Relaxed structures: Ti2InN

Films of Ti2InN with (10-10) faces were cut to different thicknesses. Each has the bulk's composition, and bare surfaces. The in-plane lattice was held at the bulk's, and all atoms relaxed.

The (10-10) surface of Ti2InN (P63/mmc), 5.3 Å film, relaxed in r2SCAN:
16
Lattice="3.0702 0 0 0 14.0127 0 0 0 17.4057" pbc="T T F"
In 0 3.503 4.972
Ti 0 8.929 7.377
Ti 0 12.09 7.377
N 1.535 7.611 7.467
N 1.535 13.408 7.467
In 1.535 3.503 7.668
Ti 0 0.791 7.791
Ti 0 6.215 7.791
Ti 1.535 7.797 9.615
Ti 1.535 13.222 9.615
In 0 10.51 9.737
N 0 0.605 9.939
N 0 6.402 9.939
Ti 1.535 1.922 10.029
Ti 1.535 5.084 10.029
In 1.535 10.51 12.433

The (10-10) surface of Ti2InN (P63/mmc), 5.3 Å film, relaxed in PBEsol:
16
Lattice="3.0524 0 0 0 13.8864 0 0 0 17.4057" pbc="T T F"
In 0 3.472 5.031
Ti 0 8.838 7.369
Ti 0 11.992 7.369
N 1.526 7.524 7.465
N 1.526 13.306 7.465
In 1.526 3.472 7.706
Ti 0 0.79 7.804
Ti 0 6.153 7.804
Ti 1.526 7.733 9.602
Ti 1.526 13.097 9.602
In 0 10.415 9.7
N 0 0.581 9.941
N 0 6.362 9.941
Ti 1.526 1.895 10.037
Ti 1.526 5.048 10.037
In 1.526 10.415 12.374

The (10-10) surface of Ti2InN (P63/mmc), 7.9 Å film, relaxed in r2SCAN:
24
Lattice="3.0702 0 0 0 14.0127 0 0 0 20.0491" pbc="T T F"
In 0 3.503 6.198
Ti 0 8.187 6.733
Ti 0 12.832 6.733
N 1.535 7.047 7.33
N 1.535 13.972 7.33
Ti 0 1.043 8.188
Ti 0 5.963 8.188
In 0 10.51 8.195
In 1.535 3.503 8.996
Ti 1.535 8.137 9.188
Ti 1.535 12.882 9.188
N 0 0 10.025
N 0 7.006 10.025
Ti 1.535 1.13 10.861
Ti 1.535 5.876 10.861
In 1.535 10.51 11.053
In 0 3.503 11.854
Ti 0 8.049 11.862
Ti 0 12.97 11.862
N 1.535 0.041 12.719
N 1.535 6.966 12.719
Ti 0 1.181 13.316
Ti 0 5.826 13.316
In 0 10.51 13.851

The (10-10) surface of Ti2InN (P63/mmc), 7.9 Å film, relaxed in PBEsol:
24
Lattice="3.0524 0 0 0 13.8864 0 0 0 20.0491" pbc="T T F"
In 0 3.472 6.232
Ti 0 8.113 6.741
Ti 0 12.716 6.741
N 1.526 6.982 7.342
N 1.526 13.848 7.342
Ti 0 1.031 8.203
Ti 0 5.913 8.203
In 0 10.415 8.234
In 1.526 3.472 9.007
Ti 1.526 8.062 9.195
Ti 1.526 12.768 9.195
N 0 0 10.025
N 0 6.943 10.025
Ti 1.526 1.119 10.855
Ti 1.526 5.825 10.855
In 1.526 10.415 11.042
In 0 3.472 11.815
Ti 0 7.974 11.847
Ti 0 12.856 11.847
N 1.526 0.038 12.707
N 1.526 6.905 12.707
Ti 0 1.17 13.308
Ti 0 5.773 13.308
In 0 10.415 13.817

The (10-10) surface of Ti2InN (P63/mmc), 10.6 Å film, relaxed in r2SCAN:
32
Lattice="3.0702 0 0 0 14.0127 0 0 0 22.6926" pbc="T T F"
In 0 3.503 6.209
Ti 0 8.095 6.707
Ti 0 12.924 6.707
N 1.535 0.018 7.337
N 1.535 6.988 7.337
In 0 10.51 8.035
Ti 0 1.071 8.233
Ti 0 5.936 8.233
In 1.535 3.503 9.005
Ti 1.535 8.141 9.163
Ti 1.535 12.878 9.163
N 0 -0.001 10.033
N 0 7.007 10.033
Ti 1.535 1.112 10.893
Ti 1.535 5.895 10.893
In 1.535 10.51 10.896
In 0 3.503 11.796
Ti 0 8.118 11.8
Ti 0 12.901 11.8
N 1.535 0.001 12.66
N 1.535 7.006 12.66
Ti 0 1.135 13.53
Ti 0 5.872 13.53
In 0 10.51 13.687
Ti 1.535 8.077 14.459
Ti 1.535 12.942 14.459
In 1.535 3.503 14.658
N 0 7.024 15.355
N 0 13.995 15.355
Ti 1.535 1.089 15.985
Ti 1.535 5.917 15.985
In 1.535 10.51 16.483

The (10-10) surface of Ti2InN (P63/mmc), 10.6 Å film, relaxed in PBEsol:
32
Lattice="3.0524 0 0 0 13.8864 0 0 0 22.6926" pbc="T T F"
In 0 3.472 6.25
Ti 0 8.029 6.717
Ti 0 12.801 6.717
N 1.526 0.014 7.354
N 1.526 6.929 7.354
In 0 10.415 8.086
Ti 0 1.056 8.248
Ti 0 5.887 8.248
In 1.526 3.472 9.025
Ti 1.526 8.063 9.177
Ti 1.526 12.767 9.177
N 0 6.946 10.036
N 0 13.884 10.036
Ti 1.526 1.095 10.895
Ti 1.526 5.848 10.895
In 1.526 10.415 10.908
In 0 3.472 11.784
Ti 0 8.038 11.798
Ti 0 12.791 11.798
N 1.526 0.002 12.657
N 1.526 6.941 12.657
Ti 0 1.12 13.515
Ti 0 5.823 13.515
In 0 10.415 13.668
Ti 1.526 7.999 14.445
Ti 1.526 12.831 14.445
In 1.526 3.472 14.607
N 0 6.957 15.339
N 0 13.873 15.339
Ti 1.526 1.085 15.976
Ti 1.526 5.858 15.976
In 1.526 10.415 16.443

The (10-10) surface of Ti2InN (P63/mmc), 13.2 Å film, relaxed in r2SCAN:
40
Lattice="3.0702 0 0 0 14.0127 0 0 0 25.336" pbc="T T F"
In 0 3.503 6.159
Ti 0 8.087 6.69
Ti 0 12.932 6.69
N 1.535 0.025 7.334
N 1.535 6.981 7.334
In 0 10.51 7.983
Ti 0 1.074 8.229
Ti 0 5.932 8.229
In 1.535 3.503 8.966
Ti 1.535 8.131 9.154
Ti 1.535 12.888 9.154
N 0 0.003 10.026
N 0 7.004 10.026
In 1.535 10.51 10.84
Ti 1.535 1.108 10.9
Ti 1.535 5.898 10.9
In 0 3.503 11.739
Ti 0 8.128 11.799
Ti 0 12.892 11.799
N 1.535 0 12.668
N 1.535 7.006 12.668
Ti 0 1.121 13.537
Ti 0 5.885 13.537
In 0 10.51 13.597
Ti 1.535 8.114 14.436
Ti 1.535 12.905 14.436
In 1.535 3.503 14.496
N 0 7.009 15.31
N 0 14.01 15.31
Ti 1.535 1.125 16.182
Ti 1.535 5.881 16.182
In 1.535 10.51 16.37
Ti 0 8.081 17.107
Ti 0 12.939 17.107
In 0 3.503 17.353
N 1.535 7.031 18.002
N 1.535 13.988 18.002
Ti 0 1.08 18.646
Ti 0 5.926 18.646
In 0 10.51 19.177

The (10-10) surface of Ti2InN (P63/mmc), 13.2 Å film, relaxed in PBEsol:
40
Lattice="3.0524 0 0 0 13.8864 0 0 0 25.336" pbc="T T F"
In 0 3.472 6.217
Ti 0 8.015 6.705
Ti 0 12.815 6.705
N 1.526 0.023 7.356
N 1.526 6.92 7.356
In 0 10.415 8.044
Ti 0 1.06 8.252
Ti 0 5.883 8.252
In 1.526 3.472 9.003
Ti 1.526 8.055 9.174
Ti 1.526 12.774 9.174
N 0 6.945 10.037
N 0 13.885 10.037
Ti 1.526 1.091 10.907
Ti 1.526 5.852 10.907
In 1.526 10.415 10.857
In 0 3.472 11.743
Ti 0 8.049 11.803
Ti 0 12.781 11.803
N 1.526 0 12.668
N 1.526 6.943 12.668
Ti 0 1.106 13.533
Ti 0 5.837 13.533
In 0 10.415 13.593
Ti 1.526 8.034 14.429
Ti 1.526 12.796 14.429
In 1.526 3.472 14.479
N 0 0.002 15.299
N 0 6.942 15.299
Ti 1.526 1.112 16.162
Ti 1.526 5.831 16.162
In 1.526 10.415 16.333
Ti 0 8.004 17.084
Ti 0 12.826 17.084
In 0 3.472 17.292
N 1.526 6.966 17.98
N 1.526 13.863 17.98
Ti 0 1.071 18.631
Ti 0 5.872 18.631
In 0 10.415 19.119
